Relaxed structures: Cd3In2O6

The amount of P in Cd3In2O6 was varied, by putting it in place of one O atom (site 3 of 6) in cells of 33 and 11 atoms. In each cell the atoms and the lattice relaxed.

Cd3In2O6 (R3m), relaxed in r2SCAN (our DFT code):
{"group": "R3m", "cell": {"a": 3.554, "c": 45.149}, "sites": [["Cd", "3a", 0, 0, 0.265], ["Cd", "3a", 0, 0, 0.7385], ["Cd", "3a", 0, 0, 0.8664], ["In", "3a", 0, 0, 0.0017], ["In", "3a", 0, 0, 0.1358], ["O", "3a", 0, 0, 0.0882], ["O", "3a", 0, 0, 0.1834], ["O", "3a", 0, 0, 0.3135], ["O", "3a", 0, 0, 0.6899], ["O", "3a", 0, 0, 0.8025], ["O", "3a", 0, 0, 0.915]]}

Cd3In2O6 (R3m), relaxed in vdW-DF3-opt1 (Quantum ESPRESSO):
{"group": "R3m", "cell": {"a": 3.552, "c": 45.171}, "sites": [["Cd", "3a", 0, 0, 0.2651], ["Cd", "3a", 0, 0, 0.7383], ["Cd", "3a", 0, 0, 0.8665], ["In", "3a", 0, 0, 0.0018], ["In", "3a", 0, 0, 0.1358], ["O", "3a", 0, 0, 0.0882], ["O", "3a", 0, 0, 0.1834], ["O", "3a", 0, 0, 0.3136], ["O", "3a", 0, 0, 0.6898], ["O", "3a", 0, 0, 0.8025], ["O", "3a", 0, 0, 0.915]]}

Cd3In2O6 (R3m), relaxed in r2SCAN+D3(BJ) (our DFT code):
{"group": "R3m", "cell": {"a": 3.544, "c": 45.0}, "sites": [["Cd", "3a", 0, 0, 0.1335], ["Cd", "3a", 0, 0, 0.2616], ["Cd", "3a", 0, 0, 0.735], ["In", "3a", 0, 0, 0.8642], ["In", "3a", 0, 0, 0.9983], ["O", "3a", 0, 0, 0.085], ["O", "3a", 0, 0, 0.1975], ["O", "3a", 0, 0, 0.3101], ["O", "3a", 0, 0, 0.6865], ["O", "3a", 0, 0, 0.8165], ["O", "3a", 0, 0, 0.9118]]}

Cd3In2O6 (R3m), relaxed in B3LYP (our DFT code):
{"group": "R3m", "cell": {"a": 3.582, "c": 45.72}, "sites": [["Cd", "3a", 0, 0, 0.265], ["Cd", "3a", 0, 0, 0.7385], ["Cd", "3a", 0, 0, 0.8665], ["In", "3a", 0, 0, 0.0017], ["In", "3a", 0, 0, 0.1358], ["O", "3a", 0, 0, 0.0882], ["O", "3a", 0, 0, 0.1834], ["O", "3a", 0, 0, 0.3135], ["O", "3a", 0, 0, 0.69], ["O", "3a", 0, 0, 0.8025], ["O", "3a", 0, 0, 0.9149]]}

P substituting for O (site 3 of 6) in Cd3In2O6 (R3m), 5.56% P, spin-polarized, relaxed in r2SCAN (our DFT code):
33
Lattice="5.4662 -3.1559 0.0008 5.4676 3.1583 0.0004 -1.8204 1.051 14.865" pbc="T T T"
O 3.625 -2.093 0.88
O 1.814 1.017 0.881
O 5.494 1.079 0.881
Cd 3.663 -2.115 3.074
Cd 1.803 1.035 3.075
Cd 5.473 1.079 3.075
O 3.651 0.001 3.681
O 7.292 -0.004 3.681
O -0.002 0.001 3.824
Cd 3.647 -0.001 5.871
Cd 7.292 0 5.871
Cd 0 0 6.014
O 3.59 -2.073 6.589
O 5.469 0.99 6.585
O 1.878 1.083 6.585
In 3.428 -1.979 8.81
P 0.001 0 8.814
O 3.646 0 8.767
O 7.291 0.001 8.767
In 5.468 0.803 8.803
In 2.04 1.177 8.803
O 3.582 -2.068 11.012
O 5.467 0.983 11.005
O 1.884 1.088 11.005
Cd 0.002 -0.001 11.625
Cd 3.645 0.003 11.748
Cd 7.287 0 11.748
O 0.004 -0.002 13.808
O 3.646 0.006 13.921
O 7.285 -0.002 13.921
In -1.812 1.046 14.811
In 1.813 1.047 14.829
In 5.468 1.064 14.829

P substituting for O (site 3 of 6) in Cd3In2O6 (R3m), 5.56% P, spin-polarized, relaxed in PBEsol (our DFT code):
33
Lattice="5.4668 -3.1563 0.001 5.4685 3.1592 0.0005 -1.8202 1.0509 14.7475" pbc="T T T"
O 3.622 -2.091 0.876
O 1.813 1.011 0.878
O 5.499 1.084 0.878
Cd 3.668 -2.118 3.06
Cd 1.8 1.031 3.062
Cd 5.475 1.085 3.062
O 3.653 0.002 3.643
O 7.293 -0.005 3.644
O -0.003 0.002 3.81
Cd 3.649 -0.001 5.822
Cd 7.294 0 5.823
Cd 0 0 5.994
O 3.595 -2.075 6.522
O 5.47 0.996 6.517
O 1.875 1.08 6.517
In 3.429 -1.979 8.736
O 3.647 0 8.668
O 7.292 0.001 8.669
In 5.469 0.804 8.728
In 2.04 1.177 8.728
P 0.001 -0.001 8.775
O 3.578 -2.066 10.935
O 5.468 0.978 10.927
O 1.889 1.091 10.927
Cd 0.002 -0.001 11.513
Cd 3.646 0.004 11.661
Cd 7.288 0 11.662
O 0.004 -0.003 13.68
O 3.646 0.007 13.818
O 7.286 -0.002 13.819
In -1.81 1.045 14.696
In 1.812 1.046 14.716
In 5.469 1.067 14.717

P substituting for O (site 3 of 6) in Cd3In2O6 (R3m), 5.56% P, spin-polarized, relaxed in r2SCAN+D3(BJ) (our DFT code):
33
Lattice="5.4523 -3.1479 0.0008 5.4538 3.1504 0.0004 -1.8156 1.0482 14.7968" pbc="T T T"
O 3.617 -2.088 0.877
O 1.808 1.014 0.878
O 5.479 1.077 0.879
Cd 3.656 -2.111 3.063
Cd 1.797 1.031 3.065
Cd 5.459 1.078 3.066
O 3.642 0.001 3.658
O 7.274 -0.004 3.659
O -0.002 0.001 3.81
Cd 3.638 -0.001 5.842
Cd 7.274 0 5.842
Cd 0 0 5.992
O 5.455 0.988 6.549
O 1.874 1.08 6.549
O 3.581 -2.068 6.554
O 3.637 0 8.721
O 7.272 0.001 8.722
In 3.419 -1.974 8.769
P 0.001 -0.001 8.773
In 5.454 0.801 8.761
In 2.035 1.174 8.761
O 3.573 -2.063 10.965
O 5.454 0.981 10.957
O 1.879 1.085 10.956
Cd 0.002 -0.001 11.57
Cd 3.636 0.004 11.695
Cd 7.269 0 11.695
O 0.004 -0.002 13.745
O 3.636 0.007 13.86
O 7.266 -0.002 13.86
In -1.807 1.043 14.744
In 1.809 1.044 14.764
In 5.454 1.062 14.764

P substituting for O (site 3 of 6) in Cd3In2O6 (R3m), 5.56% P, spin-polarized, relaxed in B3LYP (our DFT code):
33
Lattice="5.4999 -3.1754 0.0004 5.5009 3.177 0.0002 -1.8325 1.058 15.1544" pbc="T T T"
O 3.649 -2.107 0.9
O 1.827 1.027 0.901
O 5.525 1.082 0.901
Cd 3.677 -2.123 3.116
Cd 1.821 1.047 3.116
Cd 5.505 1.076 3.116
O 3.672 0.002 3.773
O 7.335 -0.003 3.773
O -0.002 0.001 3.876
Cd 3.669 0 5.987
Cd 7.335 0 5.987
Cd 0 0 6.091
O 3.615 -2.087 6.729
O 5.502 1 6.728
O 1.886 1.088 6.728
In 3.452 -1.993 8.983
P 0 0 8.975
O 3.668 0 8.959
O 7.335 0.001 8.96
In 5.501 0.812 8.98
In 2.048 1.183 8.979
O 3.611 -2.085 11.219
O 5.501 0.996 11.216
O 1.889 1.091 11.216
Cd 0.001 -0.001 11.879
Cd 3.667 0.002 11.977
Cd 7.333 0 11.977
O 0.003 -0.002 14.083
O 3.667 0.005 14.176
O 7.33 -0.001 14.176
In -1.824 1.053 15.101
In 1.824 1.053 15.108
In 5.501 1.07 15.109

P substituting for O (site 3 of 6) in Cd3In2O6 (R3m), 5.56% P, spin-polarized, relaxed in HSE06 (our DFT code):
33
Lattice="5.4519 -3.1477 0.0005 5.4529 3.1495 0.0003 -1.8162 1.0486 14.9303" pbc="T T T"
O 3.617 -2.088 0.883
O 1.81 1.017 0.884
O 5.478 1.073 0.884
Cd 3.648 -2.106 3.076
Cd 1.803 1.036 3.077
Cd 5.458 1.07 3.078
O 3.64 0.002 3.711
O 7.272 -0.004 3.711
O -0.002 0.001 3.825
Cd 3.637 -0.001 5.901
Cd 7.272 0 5.902
Cd 0 0 6.019
O 3.585 -2.07 6.628
O 5.454 0.993 6.625
O 1.868 1.077 6.625
In 3.417 -1.973 8.85
P 0.001 0 8.848
O 3.636 0 8.818
O 7.271 0.001 8.819
In 5.453 0.799 8.845
In 2.036 1.175 8.845
O 1.872 1.081 11.05
O 3.579 -2.066 11.055
O 5.453 0.987 11.05
Cd 0.001 -0.001 11.69
Cd 3.635 0.003 11.797
Cd 7.268 0 11.797
O 0.003 -0.002 13.874
O 3.636 0.005 13.973
O 7.266 -0.002 13.973
In -1.808 1.044 14.876
In 1.808 1.044 14.887
In 5.453 1.061 14.887

P substituting for O (site 3 of 6) in Cd3In2O6 (R3m), 16.7% P, relaxed in r2SCAN (our DFT code):
11
Lattice="-3.5519 0 0 1.776 -3.0761 0 1.776 1.0254 16.8986" pbc="T T T"
In 0 0 0.156
O 0 -2.051 1.043
Cd 0 -2.051 3.315
O 0 0 3.926
Cd 0 0 6.204
O 0 -2.051 6.668
P 0 0 9.429
In 0 -2.051 10.892
O 0 -2.051 12.989
Cd 0 0 13.878
O 0 0 15.997

P substituting for O (site 3 of 6) in Cd3In2O6 (R3m), 16.7% P, relaxed in PBEsol (our DFT code):
11
Lattice="-3.4991 0 0 1.7495 -3.0303 0 1.7495 1.0101 16.83" pbc="T T T"
In 0 0 0.119
O 0 -2.02 1.056
Cd 0 -2.02 3.294
O 0 0 4.003
Cd 0 0 6.235
O 0 -2.02 6.91
P 0 0 9.21
In 0 -2.02 10.776
O 0 -2.02 12.879
Cd 0 0 13.772
O 0 0 15.897

P substituting for O (site 3 of 6) in Cd3In2O6 (R3m), 16.7% P, relaxed in vdW-DF3-opt1 (Quantum ESPRESSO):
11
Lattice="-3.4895 0 0 1.7448 -3.022 0 1.7448 1.0073 16.9547" pbc="T T T"
In 0 0 0.108
O 0 -2.015 1.056
Cd 0 -2.015 3.294
O 0 0 4.052
Cd 0 0 6.278
O 0 -2.015 7.051
P 0 0 9.246
In 0 -2.015 10.849
O 0 -2.015 12.955
Cd 0 0 13.873
O 0 0 16.013

P substituting for O (site 3 of 6) in Cd3In2O6 (R3m), 16.7% P, relaxed in r2SCAN+D3(BJ) (our DFT code):
11
Lattice="-3.5368 0 0 1.7684 -3.0629 0 1.7684 1.021 16.7837" pbc="T T T"
In 0 0 0.151
O 0 -2.042 1.042
Cd 0 -2.042 3.301
O 0 0 3.923
Cd 0 0 6.186
O 0 -2.042 6.673
P 0 0 9.324
In 0 -2.042 10.789
O 0 -2.042 12.883
Cd 0 0 13.766
O 0 0 15.883

P substituting for O (site 3 of 6) in Cd3In2O6 (R3m), 16.7% P, relaxed in HSE06 (our DFT code):
11
Lattice="-3.5549 0 0 1.7775 -3.0787 0 1.7775 1.0262 17.1768" pbc="T T T"
In 0 0 0.167
O 0 -2.052 1.03
Cd 0 -2.052 3.333
O 0 0 3.902
Cd 0 0 6.214
O 0 -2.052 6.614
P 0 0 9.738
In 0 -2.052 11.184
O 0 -2.052 13.272
Cd 0 0 14.165
O 0 0 16.269
